Sr2InSn (Fm-3m)

The starting structure is a calculated one from the Alexandria database (agm002741520).

Structure relaxed by r2SCAN in our DFT code. Also run on that structure: the hybrid HSE06 (our DFT code). Relaxed separately: PBEsol (our DFT code) and the machine-learned potential PET-OMat-S.

Computing times, on virtual CPUs of a shared AMD EPYC server
Method | k-points | One run
r2SCAN (our DFT code) | 9×9×9 | 29 s on 1 CPU
r2SCAN (VASP) | 9×9×9 | not given
PBEsol (our DFT code) | 9×9×9 | 20 s on 1 CPU
mBEEF (VASP) | 9×9×9 | not given
r2SCAN (our DFT code, second run) | 9×9×9 | 20 s on 1 CPU
HSE06 (our DFT code) | 9×9×9 | 50 s on 8 CPUs
PET-OMat-S | n/a | under 1 s on 1 CPU
One run is the wall time to compute the 4-atom cell from scratch, at fixed geometry with those k-points, plus any analysis of its bands, orbitals and charges, which differs between methods.

The Fermi velocity is from interpolated bands, which at times puts it 10 to 20% too low. HSE06 tends to make a metal's bands too wide and its moments too large, so a GGA is often nearer to measurement. The density of states is a broadened average over interpolated bands, and can be 20% or more from the value at the Fermi level itself.

Property | Method and value
Formation energy (eV/atom) | r2SCAN gives −0.603, PBEsol gives −0.550, PET-OMat-S gives −0.515
Volume per atom (Å³) | r2SCAN gives 33.21, PBEsol gives 31.82, PET-OMat-S gives 33.73
Bulk modulus (GPa) | PBEsol gives 33
Density of states at E_F (states/eV per atom) | r2SCAN gives 0.63, HSE06 gives 0.60, PBEsol gives 0.67
Shear modulus (GPa) | PBEsol gives 16
Highest phonon at Γ (cm⁻¹) | PBEsol gives 116, PET-OMat-S gives 105
Mean Fermi velocity (10⁵ m/s) | r2SCAN gives 6.6, HSE06 gives 7.3, PBEsol gives 6.2

It has no band gap in r2SCAN. It has none in HSE06 either.

At 0 K, PBEsol finds no imaginary vibration at the zone centre, though PET-OMat-S finds almost no stiffness against one strain.

The crystal is cubic (Fm-3m). Its primitive cell in fractional coordinates:
a, b, c = 5.727, 5.727, 5.727 Å; α, β, γ = 60°, 60°, 60°
Sr 0.25 0.25 0.25
Sr 0.75 0.75 0.75
In 0 0 0
Sn 0.5 0.5 0.5